Computed properties of K2Li2TeS (Imma)

K2Li2TeS was derived from KLiTe (P4/nmm) by replacing 50% of the Te by S in an ordered pattern.

We optimised the atoms and lattice with plane-wave PBEsol in VASP, keeping the symmetry. We then ran the hybrid HSEsol (VASP) on the result.

Computing times, on virtual CPUs of a shared Intel Xeon server
Method | k-points | One run
PBEsol (VASP) | 4×4×4 | not given
r2SCAN+D3(BJ) (GPAW) | 4×4×4 | 10 min on 2 CPUs
HSEsol (VASP) | 2×2×2 | not given
One run is the wall time to compute the 12-atom cell from scratch, at fixed geometry with those k-points, plus any analysis of its bands, orbitals and charges, which differs between methods.

Spin-orbit coupling is left out of the properties listed below, though the crystal holds Te. The formation energy's elemental references include the S8 molecule. The thermal expansion is from quasi-harmonic theory to first order, for the perfect crystal. Against 85 measured crystals, PBEsol's mean coefficient was typically 8% off in insulators and 12% in metals, mostly too low, and one time in ten a quarter off or more. The phonons were computed in supercells, with k-meshes of their own. The learned potential's expansion is only a rough guide: typically 10% off PBEsol's, and at times a third or more.

The crystal is orthorhombic (Imma). Its primitive cell in extended XYZ format, in Å:
12
Lattice="-4.5324 4.5324 0 -4.6124 -4.6124 0 4.5724 0.04 7.2831" pbc="T T T"
Li -2.174 -2.174 0
Li -2.399 2.134 0
Li -0.132 -0.132 0
Li -4.44 0.092 0
K 2.286 0.02 4.888
K -2.286 -0.02 4.783
K -4.592 -2.326 2.5
K -4.552 2.246 2.395
Te -6.859 -0.06 1.472
Te -0.02 -2.286 5.811
S -2.286 -0.02 1.269
S 0.02 2.286 6.014

Band gap (eV): PBEsol gives 2.60, HSEsol gives 3.48
Formation energy (eV/atom): PBEsol gives −1.136
Volume per atom (Å³): PBEsol gives 25.38
Mean linear thermal expansion coefficient at 300 K (10⁻⁶/K): PBEsol gives 32.4

In PBEsol the gap is nearly direct in this ordered cell; the valence edge is mainly Te p and S p.

At 0 K, PBEsol finds no imaginary vibration at the zone centre. Its PBEsol energy of mixing from KLiTe and KLiS in the P4/nmm structure is +29 meV/atom.